Relaxed structures: In6Se3S5

In In6Se3S5, one S atom in 10 (site 1 of 3) was replaced by N or P. All runs used one cell of 28 atoms, in which the atoms and the lattice relaxed.

In6Se3S5 (R3m), relaxed in r2SCAN:
{"group": "R3m", "cell": {"a": 7.954, "c": 19.54}, "sites": [["In", "3a", 0, 0, 0.2477], ["In", "3a", 0, 0, 0.5081], ["In", "3a", 0, 0, 0.8783], ["In", "9b", 0.1716, 0.3431, 0.7057], ["S", "3a", 0, 0, 0.1139], ["S", "3a", 0, 0, 0.6369], ["S", "9b", 0.0248, 0.5124, 0.627], ["Se", "9b", 0.1762, 0.3524, 0.4556]]}

In6Se3S5 (R3m), relaxed in PBEsol:
{"group": "R3m", "cell": {"a": 7.909, "c": 19.429}, "sites": [["In", "3a", 0, 0, 0.2477], ["In", "3a", 0, 0, 0.5084], ["In", "3a", 0, 0, 0.8782], ["In", "9b", 0.1716, 0.3431, 0.7057], ["S", "3a", 0, 0, 0.114], ["S", "3a", 0, 0, 0.6375], ["S", "9b", 0.0245, 0.5123, 0.627], ["Se", "9b", 0.1765, 0.353, 0.4554]]}

N substituting for S (site 1 of 3) in In6Se3S5 (R3m), 1 in 10, relaxed in r2SCAN:
28
Lattice="-7.7668 0 0 -3.8834 6.7263 0 3.8834 2.2421 -13.1906" pbc="T T T"
In -1.807 3.441 -12.607
In 1.807 3.441 -12.607
In 0 6.57 -12.607
S -3.883 2.242 -11.634
Se 0 2.392 -10.697
Se -5.955 5.53 -10.697
Se -1.812 5.53 -10.697
In -3.883 6.726 -9.685
In 0 4.484 -8.818
In -3.883 2.242 -8.676
S -5.977 3.451 -7.219
S -1.79 3.451 -7.219
S -7.767 6.551 -7.219
S -3.883 6.726 -7.133
In 0 2.299 -5.753
In -5.874 5.577 -5.753
In -1.893 5.577 -5.753
S -7.767 4.484 -4.268
Se -5.859 1.101 -4.118
Se -1.908 1.101 -4.118
Se -3.883 4.523 -4.118
In -3.883 6.726 -2.558
In -3.883 2.242 -2.52
In -7.767 4.484 -1.816
S -7.767 2.167 -0.925
S -9.773 5.643 -0.925
S -5.76 5.643 -0.925
N -3.883 2.242 -0.308

N substituting for S (site 1 of 3) in In6Se3S5 (R3m), 1 in 10, relaxed in PBEsol:
28
Lattice="-7.7311 0 0 -3.8656 6.6954 0 3.8656 2.2318 -13.0627" pbc="T T T"
In -1.802 3.423 -12.483
In 1.802 3.423 -12.483
In 0 6.544 -12.483
S -3.866 2.232 -11.446
Se 0 2.386 -10.606
Se -5.932 5.503 -10.606
Se -1.799 5.503 -10.606
In -3.866 6.695 -9.59
In 0 4.464 -8.755
In -3.866 2.232 -8.581
S -5.938 3.428 -7.179
S -1.794 3.428 -7.179
S -7.731 6.535 -7.179
S -3.866 6.695 -7.053
In 0 2.288 -5.701
In -5.847 5.551 -5.701
In -1.884 5.551 -5.701
S -7.731 4.464 -4.232
Se -5.821 1.103 -4.081
Se -1.91 1.103 -4.081
Se -3.866 4.49 -4.081
In -3.866 2.232 -2.497
In -3.866 6.695 -2.535
In -7.731 4.464 -1.777
S -7.731 2.14 -0.895
S -9.743 5.625 -0.895
S -5.719 5.625 -0.895
N -3.866 2.232 -0.31

P substituting for S (site 1 of 3) in In6Se3S5 (R3m), 1 in 10, relaxed in r2SCAN:
28
Lattice="-7.9177 0 0 -3.9589 6.8569 0 3.9589 2.2856 -13.2202" pbc="T T T"
In -1.97 3.434 -12.552
In 1.97 3.434 -12.552
In 0 6.846 -12.552
S -3.959 2.286 -11.471
Se 0 2.433 -10.697
Se -6.066 5.64 -10.697
Se -1.852 5.64 -10.697
In -3.959 6.857 -9.699
In 0 4.571 -8.866
In -3.959 2.286 -8.536
S -6.128 3.538 -7.225
S -1.79 3.538 -7.225
S -7.918 6.638 -7.225
S -3.959 6.857 -7.147
In 0 2.374 -5.789
In -6.015 5.67 -5.789
In -1.903 5.67 -5.789
Se -6.054 1.076 -4.188
Se -1.864 1.076 -4.188
S -7.918 4.571 -4.215
Se -3.959 4.704 -4.188
In -3.959 2.286 -3.112
In -3.959 6.857 -2.446
In -7.918 4.571 -1.712
S -7.918 2.192 -0.891
S -9.978 5.761 -0.891
S -5.857 5.761 -0.891
P -3.959 2.286 -0.547

P substituting for S (site 1 of 3) in In6Se3S5 (R3m), 1 in 10, relaxed in PBEsol:
28
Lattice="-7.8744 0 0 -3.9372 6.8194 0 3.9372 2.2731 -13.1324" pbc="T T T"
In -1.963 3.413 -12.462
In 1.963 3.413 -12.462
In 0 6.813 -12.462
S -3.937 2.273 -11.344
Se 0 2.427 -10.634
Se -6.039 5.606 -10.634
Se -1.835 5.606 -10.634
In -3.937 6.819 -9.634
In 0 4.546 -8.817
In -3.937 2.273 -8.478
S -6.082 3.512 -7.199
S -1.792 3.512 -7.199
S -7.874 6.615 -7.199
S -3.937 6.819 -7.092
In 0 2.361 -5.759
In -5.982 5.639 -5.759
In -1.892 5.639 -5.759
Se -6.025 1.068 -4.16
Se -1.849 1.068 -4.16
S -7.874 4.546 -4.203
Se -3.937 4.684 -4.16
In -3.937 2.273 -3.083
In -3.937 6.819 -2.425
In -7.874 4.546 -1.705
S -7.874 2.169 -0.87
S -9.933 5.735 -0.87
S -5.816 5.735 -0.87
P -3.937 2.273 -0.536
